Relaxed structures: MoSn2

In MoSn2, one Sn atom in 16 was replaced by Al, Ge or Cd. All runs used one cell of 24 atoms, in which the atoms and the lattice relaxed.

MoSn2 (I4/mcm), relaxed in HSE06 (our DFT code):
{"group": "I4/mcm", "cell": {"a": 6.751, "c": 5.385}, "sites": [["Mo", "4a", 0, 0, 0.25], ["Sn", "8h", 0.1543, 0.3457, 0.5]]}

MoSn2 (I4/mcm), relaxed in LDA (CP2K):
{"group": "I4/mcm", "cell": {"a": 6.684, "c": 5.339}, "sites": [["Mo", "4a", 0, 0, 0.25], ["Sn", "8h", 0.1533, 0.3467, 0.5]]}

Al substituting for Sn in MoSn2 (I4/mcm), 1 in 16, relaxed in r2SCAN (our DFT code):
{"group": "Imm2", "cell": {"a": 9.58, "b": 10.768, "c": 9.577}, "sites": [["Al", "2b", 0, 0.5, 0.3358], ["Mo", "8e", 0.2496, 0.3766, 0.2505], ["Mo", "8e", 0.2496, 0.1243, 0.2511], ["Sn", "2a", 0, 0, 0.3464], ["Sn", "2a", 0, 0, 0.6541], ["Sn", "2b", 0, 0.5, 0.6456], ["Sn", "4c", 0.1543, 0.5, 0.0004], ["Sn", "4c", 0.155, 0, 0.0001], ["Sn", "4d", 0, 0.2513, 0.8469], ["Sn", "4d", 0, 0.2547, 0.1591], ["Sn", "8e", 0.1536, 0.2538, 0.4998]]}

Al substituting for Sn in MoSn2 (I4/mcm), 1 in 16, relaxed in PBEsol (our DFT code):
{"group": "Imm2", "cell": {"a": 9.508, "b": 10.701, "c": 9.504}, "sites": [["Al", "2b", 0, 0.5, 0.3358], ["Mo", "8e", 0.2496, 0.3766, 0.2505], ["Mo", "8e", 0.2497, 0.1242, 0.251], ["Sn", "2a", 0, 0, 0.346], ["Sn", "2a", 0, 0, 0.6545], ["Sn", "2b", 0, 0.5, 0.6456], ["Sn", "4c", 0.1545, 0.5, 0.0004], ["Sn", "4c", 0.1553, 0, 0.0002], ["Sn", "4d", 0, 0.2513, 0.8463], ["Sn", "4d", 0, 0.2541, 0.1592], ["Sn", "8e", 0.1541, 0.2531, 0.4999]]}

Al substituting for Sn in MoSn2 (I4/mcm), 1 in 16, relaxed in HSE06 (our DFT code):
{"group": "Imm2", "cell": {"a": 9.533, "b": 10.706, "c": 9.533}, "sites": [["Al", "2b", 0, 0.5, 0.3357], ["Mo", "8e", 0.2495, 0.1243, 0.2511], ["Mo", "8e", 0.2496, 0.3765, 0.2503], ["Sn", "2a", 0, 0, 0.3463], ["Sn", "2a", 0, 0, 0.6542], ["Sn", "2b", 0, 0.5, 0.647], ["Sn", "4c", 0.1543, 0.5, 0.0004], ["Sn", "4c", 0.155, 0, 0], ["Sn", "4d", 0, 0.2511, 0.8467], ["Sn", "4d", 0, 0.2541, 0.1588], ["Sn", "8e", 0.1538, 0.2536, 0.4998]]}

Al substituting for Sn in MoSn2 (I4/mcm), 1 in 16, relaxed in LDA (CP2K):
{"group": "Imm2", "cell": {"a": 9.439, "b": 10.622, "c": 9.433}, "sites": [["Al", "2b", 0, 0.5, 0.3365], ["Mo", "8e", 0.2497, 0.1243, 0.2511], ["Mo", "8e", 0.2498, 0.3765, 0.2504], ["Sn", "2a", 0, 0, 0.3475], ["Sn", "2a", 0, 0, 0.6528], ["Sn", "2b", 0, 0.5, 0.6451], ["Sn", "4c", 0.1532, 0.5, 0.0004], ["Sn", "4c", 0.1539, 0, 0.0002], ["Sn", "4d", 0, 0.2512, 0.848], ["Sn", "4d", 0, 0.2543, 0.1577], ["Sn", "8e", 0.1524, 0.2538, 0.4998]]}

Ge substituting for Sn in MoSn2 (I4/mcm), 1 in 16, relaxed in r2SCAN (our DFT code):
{"group": "Imm2", "cell": {"a": 9.53, "b": 10.803, "c": 9.571}, "sites": [["Ge", "2b", 0, 0.5, 0.3428], ["Mo", "8e", 0.2454, 0.3769, 0.252], ["Mo", "8e", 0.2499, 0.3751, 0.7499], ["Sn", "2a", 0, 0, 0.3462], ["Sn", "2a", 0, 0, 0.6561], ["Sn", "2b", 0, 0.5, 0.643], ["Sn", "4c", 0.1536, 0.5, 0.9995], ["Sn", "4c", 0.1548, 0, 0.0004], ["Sn", "4d", 0, 0.2498, 0.8448], ["Sn", "4d", 0, 0.2508, 0.1552], ["Sn", "8e", 0.1544, 0.2495, 0.5012]]}

Ge substituting for Sn in MoSn2 (I4/mcm), 1 in 16, relaxed in PBEsol (our DFT code):
{"group": "Imm2", "cell": {"a": 9.457, "b": 10.731, "c": 9.498}, "sites": [["Ge", "2b", 0, 0.5, 0.342], ["Mo", "8e", 0.2454, 0.3769, 0.2519], ["Mo", "8e", 0.2499, 0.3752, 0.75], ["Sn", "2a", 0, 0, 0.3459], ["Sn", "2a", 0, 0, 0.6564], ["Sn", "2b", 0, 0.5, 0.6436], ["Sn", "4c", 0.154, 0.5, 0.9995], ["Sn", "4c", 0.1551, 0, 0.0004], ["Sn", "4d", 0, 0.2498, 0.8444], ["Sn", "4d", 0, 0.2509, 0.1558], ["Sn", "8e", 0.1548, 0.2497, 0.501]]}

Ge substituting for Sn in MoSn2 (I4/mcm), 1 in 16, relaxed in HSE06 (our DFT code):
{"group": "Imm2", "cell": {"a": 9.481, "b": 10.744, "c": 9.517}, "sites": [["Ge", "2b", 0, 0.5, 0.3431], ["Mo", "8e", 0.2457, 0.3767, 0.2518], ["Mo", "8e", 0.2499, 0.375, 0.7499], ["Sn", "2a", 0, 0, 0.3464], ["Sn", "2a", 0, 0, 0.6558], ["Sn", "2b", 0, 0.5, 0.6437], ["Sn", "4c", 0.1534, 0.5, 0.9996], ["Sn", "4c", 0.1545, 0, 0.0003], ["Sn", "4d", 0, 0.2499, 0.8449], ["Sn", "4d", 0, 0.2509, 0.1553], ["Sn", "8e", 0.1542, 0.2498, 0.501]]}

Ge substituting for Sn in MoSn2 (I4/mcm), 1 in 16, relaxed in LDA (CP2K):
{"group": "Imm2", "cell": {"a": 9.389, "b": 10.656, "c": 9.426}, "sites": [["Ge", "2b", 0, 0.5, 0.3433], ["Mo", "8e", 0.2456, 0.3767, 0.2518], ["Mo", "8e", 0.2499, 0.375, 0.75], ["Sn", "2a", 0, 0, 0.3471], ["Sn", "2a", 0, 0, 0.655], ["Sn", "2b", 0, 0.5, 0.6433], ["Sn", "4c", 0.1525, 0.5, 0.9996], ["Sn", "4c", 0.1538, 0, 0.0003], ["Sn", "4d", 0, 0.2497, 0.8463], ["Sn", "4d", 0, 0.2508, 0.1539], ["Sn", "8e", 0.153, 0.25, 0.501]]}

Cd substituting for Sn in MoSn2 (I4/mcm), 1 in 16, relaxed in r2SCAN (our DFT code):
{"group": "Imm2", "cell": {"a": 9.638, "b": 10.814, "c": 9.604}, "sites": [["Cd", "2b", 0, 0.5, 0.3233], ["Mo", "8e", 0.2449, 0.1257, 0.7482], ["Mo", "8e", 0.2495, 0.3747, 0.7499], ["Sn", "2a", 0, 0, 0.3442], ["Sn", "2a", 0, 0, 0.6494], ["Sn", "2b", 0, 0.5, 0.6816], ["Sn", "4c", 0.1559, 0.5, 0.0025], ["Sn", "4c", 0.1564, 0, 0.9991], ["Sn", "4d", 0, 0.2464, 0.8492], ["Sn", "4d", 0, 0.2524, 0.1573], ["Sn", "8e", 0.1529, 0.2551, 0.4982]]}

Cd substituting for Sn in MoSn2 (I4/mcm), 1 in 16, relaxed in PBEsol (our DFT code):
{"group": "Imm2", "cell": {"a": 9.567, "b": 10.726, "c": 9.524}, "sites": [["Cd", "2b", 0, 0.5, 0.3286], ["Mo", "8e", 0.2452, 0.1256, 0.7486], ["Mo", "8e", 0.2496, 0.3747, 0.7501], ["Sn", "2a", 0, 0, 0.3435], ["Sn", "2a", 0, 0, 0.6512], ["Sn", "2b", 0, 0.5, 0.6715], ["Sn", "4c", 0.1563, 0.5, 0.0021], ["Sn", "4c", 0.1564, 0, 0.9994], ["Sn", "4d", 0, 0.2483, 0.8483], ["Sn", "4d", 0, 0.2532, 0.1582], ["Sn", "8e", 0.1534, 0.2542, 0.4986]]}

Cd substituting for Sn in MoSn2 (I4/mcm), 1 in 16, relaxed in HSE06 (our DFT code):
{"group": "Imm2", "cell": {"a": 9.589, "b": 10.752, "c": 9.556}, "sites": [["Cd", "2b", 0, 0.5, 0.3236], ["Mo", "8e", 0.2449, 0.1258, 0.7479], ["Mo", "8e", 0.2495, 0.3748, 0.7497], ["Sn", "2a", 0, 0, 0.3443], ["Sn", "2a", 0, 0, 0.6494], ["Sn", "2b", 0, 0.5, 0.6842], ["Sn", "4c", 0.156, 0, 0.999], ["Sn", "4c", 0.1561, 0.5, 0.0027], ["Sn", "4d", 0, 0.2459, 0.8491], ["Sn", "4d", 0, 0.2521, 0.1569], ["Sn", "8e", 0.1526, 0.2549, 0.4981]]}

Cd substituting for Sn in MoSn2 (I4/mcm), 1 in 16, relaxed in LDA (CP2K):
{"group": "Imm2", "cell": {"a": 9.498, "b": 10.644, "c": 9.457}, "sites": [["Cd", "2b", 0, 0.5, 0.3283], ["Mo", "8e", 0.245, 0.1256, 0.7486], ["Mo", "8e", 0.2497, 0.3749, 0.7504], ["Sn", "2a", 0, 0, 0.3458], ["Sn", "2a", 0, 0, 0.6491], ["Sn", "2b", 0, 0.5, 0.6706], ["Sn", "4c", 0.1545, 0.5, 0.0024], ["Sn", "4c", 0.1548, 0, 0.9996], ["Sn", "4d", 0, 0.2483, 0.8496], ["Sn", "4d", 0, 0.2529, 0.1564], ["Sn", "8e", 0.1517, 0.2552, 0.4986]]}
